Relaxed structures: Cu2Al2S3Se

In Cu2Al2S3Se, one Cu atom in 8 was replaced by Mn or Co. All runs used one cell of 32 atoms, in which the atoms and the lattice relaxed.

Cu2Al2S3Se (C2), relaxed in r2SCAN+rVV10:
{"group": "C2", "cell": {"a": 11.835, "b": 5.347, "c": 5.351, "beta": 116.56}, "sites": [["Al", "4c", 0.1274, 0.5208, 0.3837], ["Cu", "4c", 0.1322, 0.0002, 0.8674], ["S", "2b", 0, 0.7586, 0.5], ["S", "4c", 0.2499, 0.7656, 0.2578], ["Se", "2a", 0, 0.2616, 0]]}

Mn substituting for Cu in Cu2Al2S3Se (C2), 1 in 8, spin-polarized, relaxed in r2SCAN:
32
Lattice="2.4127 5.3951 -4.8293 -2.4105 5.3971 4.8327 11.8776 0.0024 -0.0356" pbc="T T T"
Cu 12.402 5.417 -4.239
S 4.753 4.135 -3.591
Al 8.95 5.51 -2.991
S 13.059 4.059 -2.497
S 7.157 6.786 -2.434
Al 11.261 2.8 -1.891
Al 5.375 5.497 -1.874
Al 11.271 8.219 -1.904
S 3.592 1.428 -1.262
S 9.532 4.133 -1.271
S 3.659 6.866 -1.26
Cu 7.83 2.703 -0.661
Cu 7.826 8.096 -0.661
Mn 1.889 5.403 -0.641
Se 0.005 1.427 -0.003
Se 5.94 4.117 -0.017
Se 11.826 6.835 -0.035
Se 5.946 9.517 0
Cu 4.065 2.684 0.612
Cu 9.965 5.373 0.623
Cu 4.051 8.108 0.652
S 8.284 1.435 1.218
S 8.274 6.822 1.219
S 2.381 4.107 1.296
Al 0.586 2.818 1.848
Al 6.524 5.508 1.832
Al 0.599 8.202 1.849
S -1.209 4.084 2.425
S 4.739 6.791 2.405
Al 2.952 5.524 2.992
S 7.114 4.137 3.554
Cu -0.523 5.398 4.187

Mn substituting for Cu in Cu2Al2S3Se (C2), 1 in 8, spin-polarized, relaxed in PBEsol:
32
Lattice="2.39 5.3457 -4.7796 -2.3873 5.3453 4.7805 11.8597 0.003 0.0123" pbc="T T T"
Cu 12.37 5.367 -4.147
S 4.747 4.098 -3.57
Al 8.923 5.461 -2.932
S 13.03 4.057 -2.413
S 7.135 6.754 -2.389
Al 11.237 2.777 -1.831
Al 5.354 5.45 -1.837
Al 11.249 8.142 -1.842
S 3.569 1.414 -1.21
S 9.498 4.096 -1.196
S 3.622 6.793 -1.209
Cu 7.817 2.677 -0.627
Mn 1.891 5.351 -0.632
Cu 7.814 8.02 -0.63
Se 0.007 1.383 -0.006
Se 5.932 4.049 0.005
Se 11.821 6.739 0.012
Se 5.934 9.393 0.021
Cu 4.055 2.664 0.625
Cu 9.96 5.326 0.66
Cu 4.042 8.023 0.662
S 8.29 1.42 1.214
S 8.283 6.758 1.211
S 2.387 4.076 1.255
Al 0.591 2.791 1.833
Al 6.524 5.457 1.842
Al 0.61 8.133 1.842
S -1.198 4.073 2.399
S 4.742 6.753 2.403
Al 2.958 5.47 2.973
S 7.105 4.098 3.581
Cu -0.503 5.346 4.143

Mn substituting for Cu in Cu2Al2S3Se (C2), 1 in 8, spin-polarized, relaxed in r2SCAN+rVV10:
32
Lattice="2.4031 5.3733 -4.8111 -2.401 5.3758 4.8149 11.8401 0.0024 -0.0307" pbc="T T T"
Cu 12.36 5.396 -4.22
S 4.738 4.119 -3.581
Al 8.922 5.488 -2.977
S 13.015 4.046 -2.484
S 7.134 6.764 -2.423
Al 11.224 2.788 -1.88
Al 5.356 5.475 -1.865
Al 11.235 8.186 -1.892
S 3.577 1.423 -1.252
S 9.499 4.118 -1.257
S 3.646 6.841 -1.249
Cu 7.806 2.691 -0.656
Cu 7.801 8.063 -0.657
Mn 1.886 5.381 -0.638
Se 0.006 1.416 -0.003
Se 5.922 4.095 -0.015
Se 11.787 6.801 -0.03
Se 5.926 9.473 0.004
Cu 4.053 2.672 0.611
Cu 9.932 5.352 0.628
Cu 4.036 8.075 0.654
S 8.261 1.43 1.213
S 8.25 6.796 1.214
S 2.378 4.091 1.288
Al 0.585 2.807 1.842
Al 6.504 5.485 1.828
Al 0.598 8.17 1.843
S -1.204 4.073 2.417
S 4.725 6.768 2.399
Al 2.944 5.502 2.983
S 7.09 4.121 3.549
Cu -0.519 5.376 4.171

Co substituting for Cu in Cu2Al2S3Se (C2), 1 in 8, spin-polarized, relaxed in r2SCAN:
32
Lattice="2.4181 5.3787 -4.8257 -2.4023 5.3528 4.8047 11.8611 0.0175 -0.0404" pbc="T T T"
Cu 12.399 5.366 -4.197
S 4.744 4.113 -3.592
Al 8.94 5.495 -3.008
S 7.149 6.772 -2.46
S 1.215 4.082 -2.367
Al 11.279 2.816 -1.886
Al 5.373 5.487 -1.893
Al 11.287 8.168 -1.893
S 3.584 1.433 -1.26
S 9.519 4.123 -1.286
S 3.64 6.838 -1.305
Cu 7.82 2.696 -0.666
Cu 7.825 8.061 -0.682
Co 2.007 5.417 -0.627
Se 11.847 1.417 -0.046
Se 5.932 4.106 -0.035
Se 0.031 6.745 -0.024
Se 5.932 9.455 -0.036
Cu 4.031 2.713 0.609
Cu 9.982 5.391 0.587
Cu 4.043 8.038 0.62
S 8.273 1.426 1.209
S 2.316 4.111 1.225
S 8.273 6.8 1.201
Al 0.566 2.805 1.816
Al 6.528 5.48 1.818
Al 0.583 8.151 1.822
S 10.643 4.081 2.359
S 4.727 6.738 2.382
Al 2.932 5.469 2.949
S 7.115 4.103 3.537
Cu -0.517 5.361 4.163

Co substituting for Cu in Cu2Al2S3Se (C2), 1 in 8, spin-polarized, relaxed in PBEsol:
32
Lattice="2.4003 5.3379 -4.7828 -2.3822 5.3074 4.7577 11.8159 0.0201 -0.0161" pbc="T T T"
Cu 12.348 5.315 -4.119
S 4.735 4.083 -3.581
Al 8.892 5.455 -2.974
S 7.108 6.754 -2.437
S 1.222 4.099 -2.312
Al 5.342 5.448 -1.865
Al 11.248 8.096 -1.852
Al 11.239 2.809 -1.847
S 3.591 6.775 -1.268
S 3.557 1.424 -1.217
S 9.464 4.097 -1.235
Cu 7.793 7.996 -0.671
Cu 7.795 2.674 -0.646
Co 2.012 5.376 -0.621
Se 11.797 1.377 -0.024
Se 5.916 4.047 -0.02
Se 0.061 6.641 -0.027
Se 5.899 9.344 -0.035
Cu 4.005 2.71 0.608
Cu 9.953 5.355 0.598
Cu 4.019 7.955 0.619
S 8.257 1.41 1.19
S 2.304 4.092 1.167
S 8.266 6.754 1.178
Al 0.563 2.786 1.798
Al 6.521 5.437 1.821
Al 0.589 8.091 1.807
S 10.602 4.079 2.359
S 4.721 6.707 2.371
Al 2.925 5.424 2.916
S 7.089 4.063 3.558
Cu -0.503 5.317 4.122

Co substituting for Cu in Cu2Al2S3Se (C2), 1 in 8, spin-polarized, relaxed in r2SCAN+rVV10:
32
Lattice="2.4096 5.3594 -4.8089 -2.3935 5.3327 4.787 11.8265 0.0178 -0.0364" pbc="T T T"
Cu 12.361 5.344 -4.177
S 4.73 4.099 -3.583
Al 8.914 5.475 -2.996
S 7.128 6.753 -2.451
S 1.212 4.072 -2.356
Al 11.245 2.807 -1.875
Al 5.358 5.467 -1.886
Al 11.254 8.137 -1.883
S 3.571 1.429 -1.25
S 9.488 4.11 -1.275
S 3.63 6.816 -1.298
Cu 7.798 2.687 -0.661
Cu 7.802 8.031 -0.679
Co 2.006 5.4 -0.625
Se 11.811 1.405 -0.042
Se 5.915 4.086 -0.033
Se 0.031 6.713 -0.025
Se 5.914 9.414 -0.034
Cu 4.019 2.704 0.607
Cu 9.952 5.372 0.589
Cu 4.03 8.007 0.621
S 8.252 1.421 1.203
S 2.311 4.097 1.217
S 8.251 6.777 1.194
Al 0.563 2.795 1.808
Al 6.51 5.46 1.813
Al 0.581 8.121 1.814
S 10.612 4.071 2.355
S 4.714 6.717 2.376
Al 2.924 5.448 2.941
S 7.094 4.088 3.532
Cu -0.513 5.342 4.148

Co substituting for Cu in Cu2Al2S3Se (C2), 1 in 8, spin-polarized, relaxed in HSE06:
32
Lattice="2.4362 5.4214 -4.8745 -2.4213 5.3949 4.8524 11.8749 0.0167 -0.0796" pbc="T T T"
Cu 12.431 5.417 -4.281
S 4.749 4.147 -3.614
Al 8.961 5.535 -3.062
S 7.166 6.797 -2.5
S 1.222 4.087 -2.401
Al 11.298 2.835 -1.937
Al 5.382 5.529 -1.925
Al 11.304 8.231 -1.948
S 9.547 4.156 -1.352
S 3.605 1.445 -1.307
S 3.656 6.89 -1.348
Cu 7.82 2.723 -0.697
Cu 7.83 8.128 -0.71
Co 2.004 5.452 -0.631
Se 11.862 1.449 -0.086
Se 5.935 4.16 -0.055
Se 5.942 9.554 -0.056
Se 0.027 6.826 -0.027
Cu 4.047 2.727 0.599
Cu 10 5.437 0.556
Cu 4.057 8.114 0.608
S 8.265 1.44 1.214
S 8.266 6.854 1.208
S 2.308 4.135 1.26
Al 0.56 2.821 1.832
Al 6.527 5.521 1.808
Al 0.577 8.213 1.832
S 10.648 4.087 2.343
S 4.723 6.768 2.383
Al 2.927 5.51 2.967
S 7.123 4.138 3.516
Cu -0.54 5.407 4.201
